NbVSe5 (C2)

NbVSe5 was derived from Nb2O5 (C2/c) by replacing O by Se, then replacing 50% of the Nb by V in an ordered pattern.

PBEsol: plane-wave DFT (our DFT code), gave the structure
PET-OMat-S: machine-learned potential, relaxed for itself
r2SCAN: meta-GGA DFT (our DFT code), relaxed for itself

Computing times, on virtual CPUs of a shared AMD EPYC server
Method | k-points | One run
PBEsol (our DFT code) | 5×5×5 | 2.3 min on 1 CPU
r2SCAN (our DFT code) | 5×5×5 | 2 min on 2 CPUs
HSE06 (our DFT code) | 5×5×5 | 2.3 min on 12 CPUs
HSE12s (our DFT code) | 5×5×5 | 3 min on 12 CPUs
HSE06 (VASP) | 3×3×3 | not given
PET-OMat-S | n/a | under 1 s on 1 CPU
PBEsol+DMFT (w2dynamics) | 6×6×6 | not given
One run is the wall time to compute the 14-atom cell from scratch, at fixed geometry with those k-points, plus any analysis of its bands, orbitals and charges, which differs between methods. DMFT's k-points and times are for primitive cells, which can have fewer atoms, and one run covers its bands and all the iterations of its loop.

The density of states is a broadened average over interpolated bands, and can be 20% or more from the value at the Fermi level itself.

The crystal is monoclinic (C2). Its primitive cell in POSCAR format:
NbVSe5
1.0
7.5234 -3.15 0.0937
7.5234 3.15 0.0937
-1.6228 0 6.2038
Se V Nb
10 2 2
Direct
0.8691 0.1309 0.75
0.0318 0.9682 0.25
0.7311 0.5021 0.4424
0.3039 0.4742 0.5724
0.4979 0.2689 0.0576
0.5258 0.6961 0.9276
0.0829 0.3042 0.175
0.9222 0.6936 0.816
0.6958 0.9171 0.325
0.3064 0.0778 0.684
0.9036 0.4054 0.8185
0.5946 0.0964 0.6815
0.1282 0.5934 0.1969
0.4066 0.8718 0.3031

At 0 K, PET-OMat-S finds no imaginary vibration in a supercell of 28 atoms.

Property | Method and value
Formation energy (eV/atom) | PBEsol gives −0.486, PET-OMat-S gives −0.460, r2SCAN gives −0.569
Volume per atom (Å³) | PBEsol gives 21.07, PET-OMat-S gives 22.74, r2SCAN gives 23.26
Bulk modulus (GPa) | PET-OMat-S gives 48
Density of states within 0.4 eV of E_F (states/eV per atom) | PBEsol gives 0.59, r2SCAN gives 0.37

It has no band gap in PBEsol, and the states at the Fermi level are mainly V d and Se p. It has none in HSE12s either. mBEEF in the program VASP has no result, as its relaxation didn't settle in 14 steps. Dynamical mean-field theory (PBEsol+DMFT in w2dynamics; U = 3 eV and J = 0.48 eV on Nb d; U = 4.9 eV and J = 0.64 eV on V d; a static U of 3 eV on Se p) describes the paramagnet at 600 K. Such results depend on U and J, and some true Mott insulators stay metals. The paramagnet is a Fermi liquid. It has a mass enhancement of 1.3 and no large unscreened d moment.